Relaxed structures: ZrWMo2S8

In ZrWMo2S8, one Zr atom in 4 was replaced by La or Bi. All runs used one cell of 48 atoms, in which the atoms and the lattice relaxed.

La substituting for Zr in ZrWMo2S8 (P3m1), 1 in 4, relaxed in r2SCAN+rVV10 (doubtful: the cells may differ in a second way, such as a distortion that only some of them made, so their differences needn't come from the stated change):
48
Lattice="-6.5416 0 0 3.2708 5.6487 0.0133 0 -0.0588 -25.0475" pbc="T T T"
S -4.903 0.884 -23.451
S -1.632 0.884 -23.452
S -3.268 3.708 -23.445
S 0.003 3.708 -23.445
Mo -4.903 2.764 -21.919
Mo -1.633 2.764 -21.92
Mo -3.268 5.588 -21.913
Mo 0.003 5.588 -21.913
S -4.903 0.876 -20.397
S -1.632 0.877 -20.397
S -3.268 3.701 -20.39
S 0.003 3.701 -20.39
S -4.903 2.755 -17.307
S -1.633 2.756 -17.299
S -3.274 5.58 -17.297
S 0.009 5.58 -17.297
Mo -4.903 0.862 -15.787
Mo -1.633 0.87 -15.772
Mo -3.269 3.695 -15.774
Mo 0.004 3.695 -15.774
S -4.903 2.735 -14.263
S -1.633 2.759 -14.241
S -3.265 5.574 -14.24
S 0 5.574 -14.24
S -3.891 3.758 -11.253
S 0.626 3.758 -11.253
S -1.633 0.828 -11.141
S -4.903 0.666 -10.879
La -1.632 3.1 -10.017
Zr -3.176 0.005 -9.225
Zr -0.089 0.005 -9.225
Zr -4.903 2.746 -9.013
S -1.633 1.169 -7.781
S -3.217 3.754 -7.673
S -0.048 3.754 -7.673
S -4.903 0.834 -7.538
S -3.265 0.02 -4.566
S 0 0.02 -4.566
S -1.632 2.846 -4.558
S 1.638 2.845 -4.559
W -4.903 0.957 -3.034
W -1.633 0.958 -3.032
W -3.268 3.782 -3.025
W 0.003 3.782 -3.025
S -3.268 0.014 -1.503
S 0.003 0.014 -1.503
S -1.633 2.839 -1.496
S 1.638 2.836 -1.497

La substituting for Zr in ZrWMo2S8 (P3m1), 1 in 4, relaxed in rVV10 (doubtful: the cells may differ in a second way, such as a distortion that only some of them made, so their differences needn't come from the stated change):
48
Lattice="-6.6289 0 0 3.3144 5.7267 0.015 0 -0.0675 -24.9983" pbc="T T T"
S -4.969 0.892 -23.428
S -1.654 0.892 -23.428
S -3.312 3.756 -23.42
S 0.003 3.756 -23.42
Mo -4.969 2.798 -21.875
Mo -1.654 2.798 -21.876
Mo -3.312 5.661 -21.868
Mo 0.003 5.661 -21.868
S -4.969 0.884 -20.334
S -1.654 0.885 -20.334
S -3.311 3.748 -20.326
S 0.003 3.748 -20.326
S -4.969 2.796 -17.297
S -1.654 2.797 -17.286
S -3.319 5.659 -17.286
S 0.01 5.659 -17.286
Mo -4.969 0.876 -15.76
Mo -1.654 0.884 -15.74
Mo -3.312 3.748 -15.742
Mo 0.004 3.748 -15.742
S -4.969 2.771 -14.217
S -1.654 2.8 -14.187
S -3.307 5.654 -14.188
S -0.001 5.654 -14.188
S -3.936 3.804 -11.249
S 0.627 3.804 -11.249
S -1.654 0.821 -11.148
S -4.969 0.667 -10.882
La -1.654 3.119 -10.01
Zr -3.223 0.011 -9.211
Zr -0.086 0.011 -9.211
Zr -4.969 2.787 -8.978
S -1.654 1.164 -7.736
S -3.255 3.813 -7.641
S -0.054 3.813 -7.641
S -4.969 0.852 -7.504
S -3.309 0.011 -4.578
S 0 0.011 -4.578
S -1.654 2.876 -4.57
S 1.66 2.875 -4.57
W -4.969 0.96 -3.025
W -1.654 0.962 -3.023
W -3.312 3.824 -3.015
W 0.003 3.824 -3.015
S -3.312 0.004 -1.474
S 0.003 0.004 -1.474
S -1.654 2.867 -1.465
S 1.66 2.865 -1.466

Bi substituting for Zr in ZrWMo2S8 (P3m1), 1 in 4, relaxed in r2SCAN+rVV10:
{"group": "P3m1", "cell": {"a": 6.53, "c": 24.902}, "sites": [["Bi", "1c", "2/3", "1/3", 0.3757], ["Mo", "1a", 0, 0, 0.6288], ["Mo", "1c", "2/3", "1/3", 0.8747], ["Mo", "3d", 0, 0.5, 0.6285], ["Mo", "3d", 0.1667, 0.3333, 0.8747], ["S", "1a", 0, 0, 0.309], ["S", "1a", 0, 0, 0.4415], ["S", "1a", 0, 0, 0.8134], ["S", "1a", 0, 0, 0.936], ["S", "1c", "2/3", "1/3", 0.06], ["S", "1c", "2/3", "1/3", 0.1829], ["S", "1c", "2/3", "1/3", 0.5671], ["S", "1c", "2/3", "1/3", 0.6898], ["S", "3d", 0.0259, 0.513, 0.3051], ["S", "3d", 0.0266, 0.5133, 0.4456], ["S", "3d", 0.1663, 0.3326, 0.5673], ["S", "3d", 0.1664, 0.3327, 0.1828], ["S", "3d", 0.1668, 0.3336, 0.0599], ["S", "3d", 0.1668, 0.3336, 0.6899], ["S", "3d", 0.5, 0, 0.936], ["S", "3d", 0.5, 0, 0.8134], ["W", "1a", 0, 0, 0.1212], ["W", "3d", 0, 0.5, 0.1214], ["Zr", "3d", 0.1665, 0.333, 0.3753]]}

Bi substituting for Zr in ZrWMo2S8 (P3m1), 1 in 4, relaxed in rVV10:
{"group": "P3m1", "cell": {"a": 6.617, "c": 24.888}, "sites": [["Bi", "1c", "2/3", "1/3", 0.3758], ["Mo", "1a", 0, 0, 0.6291], ["Mo", "1c", "2/3", "1/3", 0.8747], ["Mo", "3d", 0.1667, 0.3333, 0.8747], ["Mo", "3d", 0.5, 0, 0.6288], ["S", "1a", 0, 0, 0.3082], ["S", "1a", 0, 0, 0.4422], ["S", "1a", 0, 0, 0.8125], ["S", "1a", 0, 0, 0.9368], ["S", "1c", "2/3", "1/3", 0.0589], ["S", "1c", "2/3", "1/3", 0.1837], ["S", "1c", "2/3", "1/3", 0.5665], ["S", "1c", "2/3", "1/3", 0.6908], ["S", "3d", 0.0287, 0.5144, 0.3039], ["S", "3d", 0.0299, 0.5149, 0.4468], ["S", "3d", 0.1662, 0.3324, 0.5667], ["S", "3d", 0.1663, 0.3325, 0.1835], ["S", "3d", 0.1668, 0.3337, 0.0588], ["S", "3d", 0.1669, 0.3337, 0.691], ["S", "3d", 0.5, 0, 0.9368], ["S", "3d", 0.5, 0, 0.8125], ["W", "1a", 0, 0, 0.1209], ["W", "3d", 0, 0.5, 0.1212], ["Zr", "3d", 0.1664, 0.3328, 0.3752]]}
